Relaxed structures: Ti3Ge2

One point defect at a time was put into Ti3Ge2: Ti vacancy (4-fold site); Ge-on-Ti antisite (4-fold site). The perfect cell has 30 atoms. Its lattice was held, and the atoms relaxed.

A neutral Ti vacancy (4-fold site) in Ti3Ge2 (P4/mbm), 30-atom cell, relaxed in r2SCAN (VASP):
{"group": "P4/m", "cell": {"a": 6.77, "c": 10.49}, "sites": [["Ge", "4j", 0.1262, 0.3604, 0], ["Ge", "8l", 0.1318, 0.3645, 0.3317], ["Ti", "1c", 0.5, 0.5, 0], ["Ti", "2g", 0, 0, 0.354], ["Ti", "2h", 0.5, 0.5, 0.3246], ["Ti", "4k", 0.1698, 0.6672, 0.5], ["Ti", "8l", 0.1744, 0.6631, 0.1651]]}

A neutral Ti vacancy (4-fold site) in Ti3Ge2 (P4/mbm), 30-atom cell, relaxed in PBEsol (Quantum ESPRESSO):
{"group": "P4/m", "cell": {"a": 6.737, "c": 10.33}, "sites": [["Ge", "4j", 0.1256, 0.3588, 0], ["Ge", "8l", 0.1322, 0.3647, 0.3322], ["Ti", "1c", 0.5, 0.5, 0], ["Ti", "2g", 0, 0, 0.3514], ["Ti", "2h", 0.5, 0.5, 0.3263], ["Ti", "4k", 0.1693, 0.6675, 0.5], ["Ti", "8l", 0.175, 0.6623, 0.1658]]}

A neutral Ge-on-Ti antisite (4-fold site) in Ti3Ge2 (P4/mbm), 30-atom cell, relaxed in r2SCAN (VASP):
{"group": "P4/m", "cell": {"a": 6.77, "c": 10.49}, "sites": [["Ge", "1a", 0, 0, 0], ["Ge", "4j", 0.1375, 0.3773, 0], ["Ge", "8l", 0.1336, 0.3665, 0.3329], ["Ti", "1c", 0.5, 0.5, 0], ["Ti", "2g", 0, 0, 0.3381], ["Ti", "2h", 0.5, 0.5, 0.3282], ["Ti", "4k", 0.1674, 0.669, 0.5], ["Ti", "8l", 0.1696, 0.6683, 0.1655]]}

A neutral Ge-on-Ti antisite (4-fold site) in Ti3Ge2 (P4/mbm), 30-atom cell, relaxed in PBEsol (Quantum ESPRESSO):
{"group": "P4/m", "cell": {"a": 6.737, "c": 10.33}, "sites": [["Ge", "1a", 0, 0, 0], ["Ge", "4j", 0.1381, 0.3774, 0], ["Ge", "8l", 0.1339, 0.3665, 0.3332], ["Ti", "1c", 0.5, 0.5, 0], ["Ti", "2g", 0, 0, 0.3361], ["Ti", "2h", 0.5, 0.5, 0.3291], ["Ti", "4k", 0.1674, 0.6692, 0.5], ["Ti", "8l", 0.1692, 0.6688, 0.1656]]}
